Relaxed structures: RhPt4

Films of RhPt4 were cut with (0001) or (10-11) faces. Each has the bulk's composition, and bare surfaces. Indices refer to the conventional cell of the ordered crystal (R-3m). On the cubic axes of the simpler crystal in which Rh and Pt aren't told apart, (0001) is of the type {111} and (10-11) is of the type {733}. The in-plane lattice was held at the bulk's, and all atoms relaxed.

The (0001) surface of RhPt4 (R-3m), 11.2 Å film, relaxed in r2SCAN:
5
Lattice="2.7667 0 0 -1.3834 2.396 0 0 0 21.9454" pbc="T T F"
Pt 0 0 6.487
Pt 1.383 0.799 8.807
Rh 0 1.597 10.973
Pt 0 0 13.138
Pt 1.383 0.799 15.459

The (0001) surface of RhPt4 (R-3m), 11.2 Å film, relaxed in PBEsol:
5
Lattice="2.7516 0 0 -1.3758 2.383 0 0 0 21.9454" pbc="T T F"
Pt 0 0 6.513
Pt 1.376 0.794 8.811
Rh 0 1.589 10.973
Pt 0 0 13.134
Pt 1.376 0.794 15.432
